Ir3PdFe3 (R3)

This crystal was built from Co3PdNi3 (R3; itself made from Ni by substitution) by replacing Ni by Fe, then replacing Co by Ir.

We optimised the atoms and lattice with plane-wave PBEsol in Quantum ESPRESSO, keeping the symmetry. For comparison we relaxed it with the machine-learned potential PET-OMat-S.

Computing times, on virtual CPUs of a shared server
Method | k-points | One run
PBEsol (Quantum ESPRESSO) | 8×8×8 | 2.8 min on 16 CPUs
PET-OMat-S | n/a | under 1 s on 1 CPU
One run is the wall time to compute the 7-atom cell from scratch, at fixed geometry with those k-points, plus any analysis of its bands, orbitals and charges, which differs between methods.

The density of states is a broadened average over interpolated bands, and can be 20% or more from the value at the Fermi level itself. The spins were started parallel, and another order may lie lower.

The crystal is trigonal (R3). Its primitive cell in JSON:
{"lattice_angstrom": [[3.499, 2.0202, 2.1618], [-3.499, 2.0202, 2.1618], [0.0, -4.0403, 2.1618]], "species": ["Ir", "Ir", "Ir", "Fe", "Fe", "Fe", "Pd"], "fractional": [[0.7, 0.4257, 0.8562], [0.4257, 0.8562, 0.7], [0.8562, 0.7, 0.4257], [0.1459, 0.2851, 0.5763], [0.5763, 0.1459, 0.2851], [0.2851, 0.5763, 0.1459], [0.0107, 0.0107, 0.0107]]}

Property | Method and value
Formation energy (eV/atom) | PBEsol gives 0.023, PET-OMat-S gives −0.003
Spin moment per atom (μB) | PBEsol gives 1.20
Volume per atom (Å³) | PBEsol gives 13.10, PET-OMat-S gives 13.62
Bulk modulus (GPa) | PET-OMat-S gives 191
Density of states at E_F (states/eV per atom) | PBEsol gives 1.18

It has no band gap in PBEsol, and the states at the Fermi level are mainly Fe d and Ir d. In VASP, PBEsol gives a spin moment per atom of 1.09 μB and a density of states at E_F of 1.29 states/eV per atom. LDA in the program GPAW has no result, as it didn't converge within the allowed steps.

At 0 K, PET-OMat-S finds no imaginary vibration in a supercell of 56 atoms. In PBEsol it is unstable against its elements.